Crystal record: Na2Mn2O3 (P43212)

The starting structure is Materials Project mp-558376.

Method
VASP relaxed the atoms and the lattice in PBE+U, with PBE PAW potentials (O, Na_pv, Mn_pv), a 520 eV cutoff, Gaussian smearing of 0.05 eV, U = 3.9 eV on Mn d and 4×4×3 k-points along the computed cell's own vectors. r2SCAN was run once at that geometry, with no U, from the same starting spins. The spins are collinear and spin–orbit coupling is left out, so no moment has an orbital part. An atom's moment is the part within a sphere round it, so the atoms' moments needn't add up to the cell's. In a test, such moments on V to Ni lay typically 0.2 to 0.4 μB from measured ordered moments. In a test, a search of spin orders like the one below ended with antiparallel spins for three in four known antiferromagnets, and with parallel ones for seven in eight ferromagnets.

Computing times, on virtual CPUs of a shared Intel Xeon server
Method | k-points | Work | Runs | Total CPU time
PBE+U (VASP) | 4×4×3 | 1 cell of 28 atoms, relaxed | 6 | 2.7 h
r2SCAN (VASP) | 4×4×3 | 1 cell of 28 atoms, fixed geometry | 1 | 78 min
A total includes any relaxation, mostly from another method's geometry, and further runs for band edges, spin states, other properties or references, whose cells and meshes can differ.

The PBE+U formation energy is against the pure elements, each relaxed by the same method but with no U on Mn. It includes the fitted corrections of Wang et al. (2021) that the Materials Project uses: −0.687 eV for each O and −1.668 eV for each Mn. In a test on known compounds, such values lay typically 0.05 eV per atom from measured enthalpies, and over 0.18 in one case of ten. It doesn't show whether the crystal is stable against other compounds.

Results
Net spin moment of the 28-atom cell: PBE+U gives 0.00 μB, r2SCAN gives 0.00 μB
Formation energy: PBE+U gives −1.802 eV/atom
Volume: PBE+U gives 14.21 Å³ per atom

In PBE+U the state given has antiparallel spins that cancel, and a gap at the computed k-points. Its spins started with sizes of 5 μB on Mn. The crystal was first relaxed from a start with parallel spins, and two other patterns of signs were then tried at that geometry. The lower lay 93 meV per atom of Mn below the first state, so it was relaxed in its turn and is the one given. The first had parallel spins, with a net moment of 40.00 μB for this cell. An order that wasn't tried may lie lower. The relaxation kept the symmetry of the atoms and their starting spins. Any distortions of under 0.02 Å were then averaged out. The crystal started in the space group P212121 and ended in P43212. That change may belong to this one state at 0 K, and need not be seen in a sample.

Structure
The crystal is tetragonal (P43212). Its 28-atom cell in extended XYZ format, in Å:
28
Lattice="6.4902 0 0 0 6.4902 0 0 0 9.4487" pbc="T T T"
O 6.106 4.483 8.268
O 2.861 5.252 1.181
O 3.63 2.007 3.543
O 0.385 1.238 5.905
O 3.211 3.242 6.902
O 0.034 3.248 2.178
O 6.456 0.003 2.547
O 4.871 4.902 4.909
O 1.619 1.657 9.264
O 1.626 4.833 4.54
O 3.279 6.487 7.271
O 4.864 1.588 0.185
Na 1.75 1.572 2.248
Na 1.495 4.918 6.972
Na 6.44 3.118 4.61
Na 3.296 3.372 9.334
Na 4.995 1.673 7.201
Na 4.74 4.817 2.476
Na 0.051 6.363 0.114
Na 3.194 0.127 4.839
Mn 3.225 3.51 4.821
Mn 3.265 0.265 9.352
Mn 0.02 2.98 0.097
Mn 6.47 6.225 4.627
Mn 1.357 4.848 2.459
Mn 4.603 4.887 6.99
Mn 1.888 1.642 7.183
Mn 5.133 1.603 2.265

Spin moments in μB, in the same order of atoms:
PBE+U: 0.00 0.00 0.00 0.00 −0.03 −0.03 −0.03 0.03 0.03 0.03 −0.03 0.03 0.00 0.00 0.00 0.00 0.00 0.00 0.00 0.00 4.50 4.50 4.50 4.50 −4.50 −4.50 −4.50 −4.50
r2SCAN: 0.00 0.00 0.00 0.00 −0.05 −0.05 −0.05 0.05 0.05 0.05 −0.05 0.05 0.00 0.00 0.00 0.00 0.00 0.00 0.00 0.00 4.36 4.36 4.36 4.36 −4.36 −4.36 −4.36 −4.36

Experiment
The measured lattice constant a is 6.4205 Å at 293 K (Pfeiffer and Jansen, 2009), while PBE+U gives 6.490 Å. The measured lattice constant c is 9.4765 Å at 293 K (Pfeiffer and Jansen, 2009), while PBE+U gives 9.449 Å.